Relaxed structures: RhGe

The crystal structure of RhGe was changed from Pm-3m to NiAs type, wurtzite or zinc blende. The composition was held, and the atoms and the lattice relaxed within each structure's symmetry.

RhGe (Pm-3m), unstable to distortion according to a learned potential, relaxed in r2SCAN (GPAW):
{"group": "Pm-3m", "cell": {"a": 3.057}, "sites": [["Ge", "1a", 0, 0, 0], ["Rh", "1b", 0.5, 0.5, 0.5]]}

RhGe (P63/mmc), unstable to distortion according to a learned potential, relaxed in PBE (VASP):
{"group": "P6_3/mmc", "cell": {"a": 3.663, "c": 5.584}, "sites": [["Ge", "2c", "1/3", "2/3", 0.25], ["Rh", "2a", 0, 0, 0]]}

RhGe (P63mc), relaxed in PBE (VASP):
{"group": "P6_3mc", "cell": {"a": 3.719, "c": 6.91}, "sites": [["Ge", "2b", "1/3", "2/3", 0.3634], ["Rh", "2b", "1/3", "2/3", 0.0126]]}

RhGe (F-43m), unstable to distortion according to a learned potential, relaxed in PBE (VASP):
{"group": "F-43m", "cell": {"a": 5.51}, "sites": [["Ge", "4d", 0.25, 0.25, 0.75], ["Rh", "4a", 0, 0, 0]]}

RhGe (F-43m), unstable to distortion according to a learned potential, relaxed in r2SCAN (GPAW):
{"group": "F-43m", "cell": {"a": 5.449}, "sites": [["Ge", "4d", 0.25, 0.25, 0.75], ["Rh", "4a", 0, 0, 0]]}
